Relaxed structures: WC

In strained WC, one C atom in 16 was replaced by O, Cl or Ge. All runs used one cell of 32 atoms, in which the atoms and the lattice normal to the strained plane relaxed.

WC (Immm), under -1.5% of biaxial strain in the (110) plane, relaxed in PBEsol:
{"group": "Immm", "cell": {"a": 3.026, "b": 3.115, "c": 4.28}, "sites": [["C", "2c", 0, 0, 0.5], ["W", "2a", 0, 0, 0]]}

O substituting for C in WC (Immm), under -1.5% of biaxial strain in the (110) plane, 1 in 16, relaxed in PBEsol:
{"group": "Fmmm", "cell": {"a": 8.56, "b": 12.106, "c": 12.622}, "sites": [["C", "4a", 0, 0, 0], ["C", "8c", 0, 0.25, 0.25], ["C", "8h", 0, 0.2344, 0.5], ["C", "8i", 0, 0, 0.2422], ["C", "32p", 0.2477, 0.1231, 0.3765], ["O", "4b", 0, 0, 0.5], ["W", "8d", 0.25, 0, 0.25], ["W", "8e", 0.25, 0.25, 0], ["W", "8f", 0.25, 0.25, 0.25], ["W", "8g", 0.2282, 0, 0], ["W", "16m", 0, 0.1327, 0.117], ["W", "16m", 0, 0.1332, 0.3606]]}

Cl substituting for C in WC (Immm), under -1.5% of biaxial strain in the (110) plane, 1 in 16, relaxed in PBEsol:
{"group": "Fmmm", "cell": {"a": 8.56, "b": 12.106, "c": 12.905}, "sites": [["C", "4a", 0, 0, 0], ["C", "8c", 0, 0.25, 0.25], ["C", "8h", 0, 0.2275, 0.5], ["C", "8i", 0, 0, 0.2327], ["C", "32p", 0.2472, 0.1231, 0.3767], ["Cl", "4b", 0, 0, 0.5], ["W", "8d", 0.25, 0, 0.25], ["W", "8e", 0.25, 0.25, 0], ["W", "8f", 0.25, 0.25, 0.25], ["W", "8g", 0.2187, 0, 0], ["W", "16m", 0, 0.1293, 0.3491], ["W", "16m", 0, 0.1368, 0.1132]]}

Ge substituting for C in WC (Immm), under -1.5% of biaxial strain in the (110) plane, 1 in 16, relaxed in PBEsol:
{"group": "Fmmm", "cell": {"a": 8.56, "b": 12.106, "c": 12.897}, "sites": [["C", "4a", 0, 0, 0], ["C", "8c", 0, 0.25, 0.25], ["C", "8h", 0, 0.2271, 0.5], ["C", "8i", 0, 0, 0.2329], ["C", "32p", 0.2493, 0.1243, 0.3753], ["Ge", "4b", 0, 0, 0.5], ["W", "8d", 0.25, 0, 0.25], ["W", "8e", 0.25, 0.25, 0], ["W", "8f", 0.25, 0.25, 0.25], ["W", "8g", 0.2231, 0, 0], ["W", "16m", 0, 0.1285, 0.3513], ["W", "16m", 0, 0.1348, 0.1121]]}
